Computed properties of IrCoIn2 (P4/mmm)

IrCoIn2 was built from IrCoGa2 (P4/mmm) by replacing Ga by In.

Method
VASP relaxed the cell in r2SCAN, with PBE PAW potentials (Co, In_d, Ir), a 450 eV cutoff, Gaussian smearing of 0.1 eV. A copy was also relaxed with PBEsol (VASP) and the machine-learned potential MACE-MPA-0.

Computing times, on virtual CPUs of a shared Intel Xeon server
Method | k-points | One run
r2SCAN (VASP) | 13×13×7 | not given
PBEsol (VASP) | 13×13×7 | not given
rSCAN (VASP) | 13×13×7 | not given
r2SCAN+SOC (VASP) | 13×13×7 | not given
TASK (VASP) | 13×13×7 | not given
MACE-MPA-0 | n/a | under 1 s on 1 CPU
PBEsol+DMFT (w2dynamics) | 18×18×8 | 4.3 min on 8 CPUs
One run is the wall time to compute the 4-atom cell from scratch, at fixed geometry with those k-points, plus any analysis of its bands, orbitals and charges, which differs between methods. DMFT's k-points and times are for primitive cells, which can have fewer atoms, and one run covers its bands and all the iterations of its loop.

r2SCAN tends to overstate a metal's moments. The Fermi velocity is from interpolated bands, which at times puts it 10 to 20% too low. The density of states is a broadened average over interpolated bands, and can be 20% or more from the value at the Fermi level itself. Bulk IrCoIn2 was computed with parallel spins. At its relaxed geometry under PBEsol, the lower of two antiparallel starts ends within 15 meV per magnetic atom, so the true order is left open. That test may not hold for r2SCAN, which finds much larger moments.

Properties
Property | Method and value
Formation energy (eV/atom) | r2SCAN gives −0.013, PBEsol gives 0.015, MACE-MPA-0 gives 0.043
Spin moment per atom (μB) | r2SCAN gives 0.22, PBEsol gives 0.13
Volume per atom (Å³) | r2SCAN gives 16.07, PBEsol gives 15.60, MACE-MPA-0 gives 16.18
Bulk modulus (GPa) | MACE-MPA-0 gives 146
Density of states at E_F (states/eV per atom) | r2SCAN gives 0.34, PBEsol gives 0.39
Mean Fermi velocity (10⁵ m/s) | r2SCAN gives 5.5, PBEsol gives 4.8

It has no band gap in r2SCAN, and the states at the Fermi level are mainly Co d and Ir d. Dynamical mean-field theory (PBEsol+DMFT in w2dynamics; U = 7.3 eV and J = 0.88 eV on Co d) describes the paramagnet at 600 K. Such results depend on U and J. The paramagnet is a Fermi liquid. It has a mass enhancement of 2.0 and no large unscreened d moment.

Stability
At 0 K, MACE-MPA-0 finds no imaginary vibration in a supercell of 16 atoms.

Structure
data_IrCoIn2
_symmetry_space_group_name_H-M 'P4/mmm'
_symmetry_Int_Tables_number 123
_cell_length_a 3.149
_cell_length_b 3.149
_cell_length_c 6.48
_cell_angle_alpha 90
_cell_angle_beta 90
_cell_angle_gamma 90
loop_
_atom_site_label
_atom_site_fract_x
_atom_site_fract_y
_atom_site_fract_z
Co1 0 0 0
In1 0.5 0.5 0.2381
Ir1 0 0 0.5